Relaxed structures: Ti2MoNbRu4

Biaxial strain was applied to Ti2MoNbRu4 in the (100) plane. Positive strain is tensile. Indices refer to the conventional cell of the ordered crystal (Pmmm). On the tetragonal axes of the simpler crystal in which Ti and Nb aren't told apart, (100) is of the type {001}. The atoms and the rest of the lattice relaxed, so that the only stress is the imposed one.

Ti2MoNbRu4 (Pmmm), -1.2% biaxial strain in the (100) plane, relaxed in PBE:
{"group": "Pmmm", "cell": {"a": 3.072, "b": 5.996, "c": 6.425}, "sites": [["Mo", "1g", 0, 0.5, 0.5], ["Nb", "1c", 0, 0, 0.5], ["Ru", "4v", 0.5, 0.2514, 0.2338], ["Ti", "1a", 0, 0, 0], ["Ti", "1e", 0, 0.5, 0]]}

Ti2MoNbRu4 (Pmmm), -2.4% biaxial strain in the (100) plane, relaxed in PBE:
{"group": "Pmmm", "cell": {"a": 3.113, "b": 5.923, "c": 6.347}, "sites": [["Mo", "1g", 0, 0.5, 0.5], ["Nb", "1c", 0, 0, 0.5], ["Ru", "4v", 0.5, 0.2511, 0.2344], ["Ti", "1a", 0, 0, 0], ["Ti", "1e", 0, 0.5, 0]]}

Ti2MoNbRu4 (Pmmm), -3.6% biaxial strain in the (100) plane, relaxed in PBE:
{"group": "Pmmm", "cell": {"a": 3.162, "b": 5.851, "c": 6.269}, "sites": [["Mo", "1g", 0, 0.5, 0.5], ["Nb", "1c", 0, 0, 0.5], ["Ru", "4v", 0.5, 0.2509, 0.2352], ["Ti", "1a", 0, 0, 0], ["Ti", "1e", 0, 0.5, 0]]}

Ti2MoNbRu4 (Pmmm), -3.6% biaxial strain in the (100) plane, other dimensions held, relaxed in PBE:
{"group": "Pmmm", "cell": {"a": 3.039, "b": 5.851, "c": 6.269}, "sites": [["Mo", "1g", 0, 0.5, 0.5], ["Nb", "1c", 0, 0, 0.5], ["Ru", "4v", 0.5, 0.2511, 0.2336], ["Ti", "1a", 0, 0, 0], ["Ti", "1e", 0, 0.5, 0]]}
